Relaxed structures: Mo2GaC

In Mo2GaC, every Mo atom was replaced by W or Re. Each began in the structure of Mo2GaC, and the atoms and the lattice relaxed within its symmetry.

Mo2GaC (R3m), relaxed in optB86b-vdW (VASP):
{"group": "R3m", "cell": {"a": 3.019, "c": 19.959}, "sites": [["C", "3a", 0, 0, 0.3933], ["Ga", "3a", 0, 0, 0.5605], ["Mo", "3a", 0, 0, 0.7866], ["Mo", "3a", 0, 0, 0.9992]]}

Mo2GaC (R3m), relaxed in optPBE-vdW (VASP):
{"group": "R3m", "cell": {"a": 3.048, "c": 20.079}, "sites": [["C", "3a", 0, 0, 0.3933], ["Ga", "3a", 0, 0, 0.5606], ["Mo", "3a", 0, 0, 0.7863], ["Mo", "3a", 0, 0, 0.9995]]}

Mo2GaC (R3m), relaxed in r2SCAN+rVV10 (VASP):
{"group": "R3m", "cell": {"a": 3.016, "c": 19.925}, "sites": [["C", "3a", 0, 0, 0.6067], ["Ga", "3a", 0, 0, 0.4394], ["Mo", "3a", 0, 0, 0.0009], ["Mo", "3a", 0, 0, 0.2133]]}

Mo2GaC (R3m), relaxed in HISS (our DFT code):
{"group": "R3m", "cell": {"a": 3.001, "c": 19.763}, "sites": [["C", "3a", 0, 0, 0.3932], ["Ga", "3a", 0, 0, 0.5608], ["Mo", "3a", 0, 0, 0.0005], ["Mo", "3a", 0, 0, 0.7853]]}

W2GaC (R3m), relaxed in PBEsol (our DFT code):
{"group": "R3m", "cell": {"a": 2.985, "c": 20.137}, "sites": [["C", "3a", 0, 0, 0.6067], ["Ga", "3a", 0, 0, 0.4397], ["W", "3a", 0, 0, 0.0014], ["W", "3a", 0, 0, 0.2125]]}

W2GaC (R3m), relaxed in optB86b-vdW (VASP):
{"group": "R3m", "cell": {"a": 2.992, "c": 20.344}, "sites": [["C", "3a", 0, 0, 0.6067], ["Ga", "3a", 0, 0, 0.4397], ["W", "3a", 0, 0, 0.002], ["W", "3a", 0, 0, 0.2118]]}

W2GaC (R3m), relaxed in HISS (our DFT code):
{"group": "R3m", "cell": {"a": 2.996, "c": 19.97}, "sites": [["C", "3a", 0, 0, 0.3931], ["Ga", "3a", 0, 0, 0.5606], ["W", "3a", 0, 0, 0.786], ["W", "3a", 0, 0, 0]]}

Re2GaC (R3m), relaxed in PBEsol (our DFT code):
{"group": "R3m", "cell": {"a": 2.845, "c": 20.999}, "sites": [["C", "3a", 0, 0, 0.3935], ["Ga", "3a", 0, 0, 0.5596], ["Re", "3a", 0, 0, 0.7912], ["Re", "3a", 0, 0, 0.9953]]}

Re2GaC (R3m), relaxed in optB86b-vdW (VASP):
{"group": "R3m", "cell": {"a": 2.864, "c": 21.161}, "sites": [["C", "3a", 0, 0, 0.3936], ["Ga", "3a", 0, 0, 0.5597], ["Re", "3a", 0, 0, 0.7918], ["Re", "3a", 0, 0, 0.9947]]}

Re2GaC (R3m), relaxed in optPBE-vdW (VASP):
{"group": "R3m", "cell": {"a": 2.887, "c": 21.284}, "sites": [["C", "3a", 0, 0, 0.6065], ["Ga", "3a", 0, 0, 0.4403], ["Re", "3a", 0, 0, 0.0051], ["Re", "3a", 0, 0, 0.2084]]}

Re2GaC (R3m), relaxed in r2SCAN+rVV10 (VASP):
{"group": "R3m", "cell": {"a": 2.852, "c": 21.097}, "sites": [["C", "3a", 0, 0, 0.6064], ["Ga", "3a", 0, 0, 0.4403], ["Re", "3a", 0, 0, 0.0055], ["Re", "3a", 0, 0, 0.208]]}

Re2GaC (R3m), relaxed in HSE06 (our DFT code):
{"group": "R3m", "cell": {"a": 2.846, "c": 21.039}, "sites": [["C", "3a", 0, 0, 0.3935], ["Ga", "3a", 0, 0, 0.5597], ["Re", "3a", 0, 0, 0.7906], ["Re", "3a", 0, 0, 0.9959]]}

Re2GaC (R3m), relaxed in HISS (our DFT code):
{"group": "R3m", "cell": {"a": 2.821, "c": 21.098}, "sites": [["C", "3a", 0, 0, 0.6064], ["Ga", "3a", 0, 0, 0.4404], ["Re", "3a", 0, 0, 0.0045], ["Re", "3a", 0, 0, 0.209]]}
